Relaxed structures: CdZn2O3

One point defect at a time was put into CdZn2O3: O vacancy (next to 1 Cd and 3 Zn); Zn vacancy (site 2 of 2); Cd interstitial. The perfect cell has 36 atoms. Its lattice was held, and the atoms relaxed.

CdZn2O3 (P63mc), relaxed in PBEsol (VASP):
{"group": "P6_3mc", "cell": {"a": 3.324, "c": 16.554}, "sites": [["Cd", "2b", "1/3", "2/3", 0.0042], ["O", "2b", "1/3", "2/3", 0.1372], ["O", "2b", "1/3", "2/3", 0.4454], ["O", "2b", "1/3", "2/3", 0.792], ["Zn", "2b", "1/3", "2/3", 0.3281], ["Zn", "2b", "1/3", "2/3", 0.6734]]}

A neutral O vacancy (next to 1 Cd and 3 Zn) in CdZn2O3 (P63mc), 36-atom cell, relaxed in PBEsol (VASP):
{"group": "P31m", "cell": {"a": 5.758, "c": 16.554}, "sites": [["Cd", "1a", 0, 0, 0.9668], ["Cd", "2b", "1/3", "2/3", 0.0014], ["Cd", "3c", 0, 0.3366, 0.4968], ["O", "1a", 0, 0, 0.2092], ["O", "1a", 0, 0, 0.5554], ["O", "2b", "1/3", "2/3", 0.2034], ["O", "2b", "1/3", "2/3", 0.5589], ["O", "2b", "1/3", "2/3", 0.8651], ["O", "3c", 0, 0.3062, 0.0487], ["O", "3c", 0, 0.3292, 0.7142], ["O", "3c", 0, 0.3358, 0.3632], ["Zn", "1a", 0, 0, 0.3275], ["Zn", "1a", 0, 0, 0.6728], ["Zn", "2b", "1/3", "2/3", 0.3229], ["Zn", "2b", "1/3", "2/3", 0.6767], ["Zn", "3c", 0, 0.3256, 0.1666], ["Zn", "3c", 0, 0.3295, 0.8328]]}

A neutral Zn vacancy (site 2 of 2) in CdZn2O3 (P63mc), 36-atom cell, spin-polarized, relaxed in PBEsol (VASP):
{"group": "P31m", "cell": {"a": 5.758, "c": 16.554}, "sites": [["Cd", "1a", 0, 0, 0.9919], ["Cd", "2b", "1/3", "2/3", 0.9981], ["Cd", "3c", 0, 0.3296, 0.4955], ["O", "1a", 0, 0, 0.2093], ["O", "1a", 0, 0, 0.549], ["O", "1a", 0, 0, 0.8597], ["O", "2b", "1/3", "2/3", 0.2072], ["O", "2b", "1/3", "2/3", 0.5523], ["O", "2b", "1/3", "2/3", 0.8671], ["O", "3c", 0, 0.3277, 0.0553], ["O", "3c", 0, 0.3353, 0.3615], ["O", "3c", 0, 0.401, 0.7127], ["Zn", "1a", 0, 0, 0.3282], ["Zn", "2b", "1/3", "2/3", 0.3261], ["Zn", "2b", "1/3", "2/3", 0.6688], ["Zn", "3c", 0, 0.3313, 0.1724], ["Zn", "3c", 0, 0.336, 0.8256]]}

A neutral Cd interstitial in CdZn2O3 (P63mc), 36-atom cell, relaxed in PBEsol (VASP):
37
Lattice="-4.9863 -2.8788 0 -4.9863 2.8788 0 0 0 -16.5537" pbc="T T T"
Cd -6.698 1.677 -16.379
Cd -5.085 -1.119 -16.342
O -4.154 0.4 -14.753
O -6.679 -0.739 -14.711
O -1.755 -0.853 -14.214
Cd -8.748 -0.416 -14.25
Zn -5.95 -2.118 -13.555
Zn -3.522 -0.92 -13.47
Zn -5.743 0.544 -13.549
O -6.658 -1.836 -11.703
O -5.069 0.986 -11.734
O -3.347 -1.727 -11.625
Zn -8.359 -0.856 -11.221
Zn -1.662 -0.849 -10.998
Zn -5.049 -0.876 -10.944
O -3.385 1.938 -9.289
O -1.669 -0.909 -9.085
O -5.056 -0.907 -9.04
Cd -3.353 -1.933 -8.227
Cd -6.769 -1.849 -8.148
Cd -4.972 1.043 -8.121
O -8.372 0.792 -6.044
O -5.032 0.832 -5.961
O -1.74 0.829 -5.983
Zn -5.029 -1.112 -5.437
Zn -6.735 1.775 -5.431
Zn -3.378 1.8 -5.32
O -5.025 -1.153 -3.494
O -6.755 1.729 -3.49
O -3.379 1.753 -3.367
Zn -5.106 0.762 -2.918
Zn -1.665 0.752 -2.88
Zn -8.385 0.825 -2.76
O -1.57 0.642 -0.959
O -5.195 0.682 -1.007
O -8.413 0.778 -0.804
Cd -3.37 1.554 -0.372
